Relaxed structures: W3MoSSe7

Biaxial strain was applied to W3MoSSe7 in the (0001) plane. Positive strain is tensile. The atoms and the rest of the lattice relaxed, so that the only stress is the imposed one.

W3MoSSe7 (P3m1), -1% biaxial strain in the (0001) plane, relaxed in rev-vdW-DF2 (VASP):
{"group": "P3m1", "cell": {"a": 3.252, "c": 26.108}, "sites": [["Mo", "1a", 0, 0, 0.6278], ["S", "1a", 0, 0, 0.8116], ["Se", "1a", 0, 0, 0.3106], ["Se", "1a", 0, 0, 0.4414], ["Se", "1a", 0, 0, 0.9362], ["Se", "1b", "1/3", "2/3", 0.0581], ["Se", "1b", "1/3", "2/3", 0.1889], ["Se", "1b", "1/3", "2/3", 0.5629], ["Se", "1b", "1/3", "2/3", 0.6927], ["W", "1a", 0, 0, 0.1235], ["W", "1b", "1/3", "2/3", 0.376], ["W", "1b", "1/3", "2/3", 0.8704]]}

W3MoSSe7 (P3m1), +1% biaxial strain in the (0001) plane, relaxed in rev-vdW-DF2 (VASP):
{"group": "P3m1", "cell": {"a": 3.318, "c": 25.87}, "sites": [["Mo", "1a", 0, 0, 0.6277], ["S", "1a", 0, 0, 0.8119], ["Se", "1a", 0, 0, 0.311], ["Se", "1a", 0, 0, 0.441], ["Se", "1a", 0, 0, 0.9359], ["Se", "1b", "1/3", "2/3", 0.0585], ["Se", "1b", "1/3", "2/3", 0.1886], ["Se", "1b", "1/3", "2/3", 0.5631], ["Se", "1b", "1/3", "2/3", 0.6923], ["W", "1a", 0, 0, 0.1235], ["W", "1b", "1/3", "2/3", 0.376], ["W", "1b", "1/3", "2/3", 0.8704]]}

W3MoSSe7 (P3m1), +2% biaxial strain in the (0001) plane, relaxed in rev-vdW-DF2 (VASP):
{"group": "P3m1", "cell": {"a": 3.35, "c": 25.756}, "sites": [["Mo", "1a", 0, 0, 0.6277], ["S", "1a", 0, 0, 0.8121], ["Se", "1a", 0, 0, 0.3112], ["Se", "1a", 0, 0, 0.4408], ["Se", "1a", 0, 0, 0.9357], ["Se", "1b", "1/3", "2/3", 0.0588], ["Se", "1b", "1/3", "2/3", 0.1884], ["Se", "1b", "1/3", "2/3", 0.5632], ["Se", "1b", "1/3", "2/3", 0.6921], ["W", "1a", 0, 0, 0.1236], ["W", "1b", "1/3", "2/3", 0.376], ["W", "1b", "1/3", "2/3", 0.8705]]}

W3MoSSe7 (P3m1), +2% biaxial strain in the (0001) plane, other dimensions held, relaxed in rev-vdW-DF2 (VASP):
{"group": "P3m1", "cell": {"a": 3.35, "c": 25.988}, "sites": [["Mo", "1a", 0, 0, 0.6277], ["S", "1a", 0, 0, 0.8125], ["Se", "1a", 0, 0, 0.3117], ["Se", "1a", 0, 0, 0.4403], ["Se", "1a", 0, 0, 0.9352], ["Se", "1b", "1/3", "2/3", 0.0593], ["Se", "1b", "1/3", "2/3", 0.1879], ["Se", "1b", "1/3", "2/3", 0.5637], ["Se", "1b", "1/3", "2/3", 0.6916], ["W", "1a", 0, 0, 0.1236], ["W", "1b", "1/3", "2/3", 0.376], ["W", "1b", "1/3", "2/3", 0.8704]]}
